Relaxed structures: Ir4Rh4Zn4Al3In

In Ir4Rh4Zn4Al3In, every In atom was replaced by Mg, Ga or Ge. Each began in the structure of Ir4Rh4Zn4Al3In, and the atoms and the lattice relaxed within its symmetry.

Ir4Rh4Zn4MgAl3 (P-42m), relaxed in PBEsol:
{"group": "P-42m", "cell": {"a": 5.969, "c": 6.009}, "sites": [["Al", "1d", 0.5, 0.5, 0], ["Al", "2e", 0, 0.5, 0], ["Ir", "4n", 0.248, 0.248, 0.2429], ["Mg", "1b", 0.5, 0.5, 0.5], ["Rh", "4n", 0.2484, 0.2484, 0.7545], ["Zn", "1a", 0, 0, 0], ["Zn", "1c", 0, 0, 0.5], ["Zn", "2f", 0, 0.5, 0.5]]}

Ir4Rh4Zn4MgAl3 (P-42m), relaxed in HSE06:
{"group": "P-42m", "cell": {"a": 5.98, "c": 6.028}, "sites": [["Al", "1d", 0.5, 0.5, 0], ["Al", "2e", 0, 0.5, 0], ["Ir", "4n", 0.2495, 0.2495, 0.2407], ["Mg", "1b", 0.5, 0.5, 0.5], ["Rh", "4n", 0.2498, 0.2498, 0.7563], ["Zn", "1a", 0, 0, 0], ["Zn", "1c", 0, 0, 0.5], ["Zn", "2f", 0, 0.5, 0.5]]}

Ir4Rh4Zn4Al3Ga (P-42m), relaxed in PBEsol:
{"group": "P-42m", "cell": {"a": 5.962, "c": 5.967}, "sites": [["Al", "1d", 0.5, 0.5, 0], ["Al", "2e", 0, 0.5, 0], ["Ga", "1b", 0.5, 0.5, 0.5], ["Ir", "4n", 0.2525, 0.2525, 0.2472], ["Rh", "4n", 0.2511, 0.2511, 0.7518], ["Zn", "1a", 0, 0, 0], ["Zn", "1c", 0, 0, 0.5], ["Zn", "2f", 0, 0.5, 0.5]]}

Ir4Rh4Zn4Al3Ga (P-42m), relaxed in HSE06:
{"group": "P-42m", "cell": {"a": 5.974, "c": 5.986}, "sites": [["Al", "1d", 0.5, 0.5, 0], ["Al", "2e", 0, 0.5, 0], ["Ga", "1b", 0.5, 0.5, 0.5], ["Ir", "4n", 0.2539, 0.2539, 0.2453], ["Rh", "4n", 0.2522, 0.2522, 0.7536], ["Zn", "1a", 0, 0, 0], ["Zn", "1c", 0, 0, 0.5], ["Zn", "2f", 0, 0.5, 0.5]]}

Ir4Rh4Zn4Al3Ge (P-42m), relaxed in PBEsol:
{"group": "P-42m", "cell": {"a": 5.966, "c": 5.962}, "sites": [["Al", "1d", 0.5, 0.5, 0], ["Al", "2e", 0, 0.5, 0], ["Ge", "1b", 0.5, 0.5, 0.5], ["Ir", "4n", 0.2553, 0.2553, 0.2493], ["Rh", "4n", 0.2518, 0.2518, 0.7518], ["Zn", "1a", 0, 0, 0], ["Zn", "1c", 0, 0, 0.5], ["Zn", "2f", 0, 0.5, 0.5]]}

Ir4Rh4Zn4Al3Ge (P-42m), relaxed in HSE06:
{"group": "P-42m", "cell": {"a": 5.978, "c": 5.974}, "sites": [["Al", "1d", 0.5, 0.5, 0], ["Al", "2e", 0, 0.5, 0], ["Ge", "1b", 0.5, 0.5, 0.5], ["Ir", "4n", 0.257, 0.257, 0.2478], ["Rh", "4n", 0.2529, 0.2529, 0.7533], ["Zn", "1a", 0, 0, 0], ["Zn", "1c", 0, 0, 0.5], ["Zn", "2f", 0, 0.5, 0.5]]}
